Relaxed structures: Ag3Cu3Sn2

The amount of Ni in Ag3Cu3Sn2 was varied, by putting it in place of one Ag atom (site 2 of 3) in cells of 32 and 16 atoms. In each cell the atoms and the lattice relaxed.

Ag3Cu3Sn2 (Pm), relaxed in PBEsol:
{"group": "Pm", "cell": {"a": 4.84, "b": 4.439, "c": 6.0, "beta": 91.23}, "sites": [["Ag", "1a", 0.8217, 0, 0.7343], ["Ag", "1b", 0.1874, 0.5, 0.7401], ["Ag", "1b", 0.698, 0.5, 0.0061], ["Cu", "1a", 0.3189, 0, 0.4799], ["Cu", "1a", 0.852, 0, 0.2663], ["Cu", "1b", 0.1506, 0.5, 0.2718], ["Sn", "1a", 0.3133, 0, 0.0272], ["Sn", "1b", 0.6582, 0.5, 0.4742]]}

Ni substituting for Ag (site 2 of 3) in Ag3Cu3Sn2 (Pm), 8.33% Ni, relaxed in PBEsol:
32
Lattice="-4.7964 -4.4116 5.809 4.7964 -4.4116 -5.809 4.9816 -4.4116 5.9659" pbc="T T T"
Cu 3.289 -4.412 -2.905
Ag 3.98 -6.674 -1.421
Ag 1.396 -6.421 -0.002
Ag 1.396 -2.402 -0.002
Ag 6.468 -6.486 0.167
Sn 3.367 -4.412 0.163
Sn 3.219 -8.823 0.259
Sn 8.191 -8.823 0.317
Cu 0.696 -8.823 1.49
Cu 5.61 -8.823 1.536
Cu -0.742 -6.616 1.628
Cu 4.199 -6.607 1.582
Cu -0.742 -2.207 1.628
Cu 0.692 -4.412 1.797
Sn 1.732 -6.637 2.789
Cu -1.648 -4.412 2.773
Sn 1.732 -2.186 2.789
Cu 3.494 -8.823 2.932
Cu 3.323 -4.412 2.872
Sn 6.58 -10.943 2.962
Sn 6.58 -6.704 2.962
Ni 5.792 -8.823 4.189
Ag 0.934 -8.823 4.284
Ag 4.059 -11.062 4.351
Ag -0.816 -6.561 4.388
Ag 4.059 -6.585 4.351
Ag 0.985 -4.412 4.498
Sn 3.733 -8.823 5.979
Ag 1.671 -6.749 5.976
Cu -0.598 -6.628 7.391
Cu 0.821 -8.823 7.586
Ag 1.051 -8.823 10.337

Ni substituting for Ag (site 2 of 3) in Ag3Cu3Sn2 (Pm), 16.7% Ni, relaxed in PBEsol:
16
Lattice="4.8387 -4.4417 0.0485 -4.8387 -4.4417 -0.0485 -0.0555 4.4417 -5.7961" pbc="T T T"
Ag 1.411 -2.292 -5.751
Ag 1.411 2.292 -5.751
Sn -1.684 0 -5.749
Sn 3.399 0 -5.654
Cu -0.82 -2.206 -4.276
Cu 0.605 0 -4.322
Cu -0.82 2.206 -4.276
Cu 0.714 -4.442 -4.133
Sn -3.248 -2.335 -3.018
Sn 1.591 -2.106 -2.969
Cu -1.567 0 -2.994
Cu -1.561 -4.442 -2.95
Ni 0.847 0 -1.628
Ag -0.868 -6.696 -1.525
Ag -0.868 -2.187 -1.525
Ag 0.904 -4.442 -1.439

Ni substituting for Ag (site 2 of 3) in Ag3Cu3Sn2 (Pm), 16.7% Ni, relaxed in r2SCAN:
16
Lattice="4.9606 -4.3717 0.1672 -4.9606 -4.3717 -0.1672 -0.1972 4.3717 -5.9727" pbc="T T T"
Sn -1.667 0 -5.752
Sn 3.518 0 -5.818
Cu 0.659 0 -4.471
Cu -0.88 -2.175 -4.338
Cu -0.88 2.175 -4.338
Cu 0.476 -4.372 -3.979
Cu -1.917 -4.372 -3.318
Sn -3.396 -2.227 -3.226
Sn 1.564 -2.145 -3.059
Cu -1.619 0 -3.069
Ni 0.627 0 -1.92
Ag -0.981 -6.424 -1.625
Ag -0.981 -2.319 -1.625
Ag 1.104 -4.372 -1.246
Ag 1.398 -6.907 0.001
Ag 1.398 -1.836 0.001
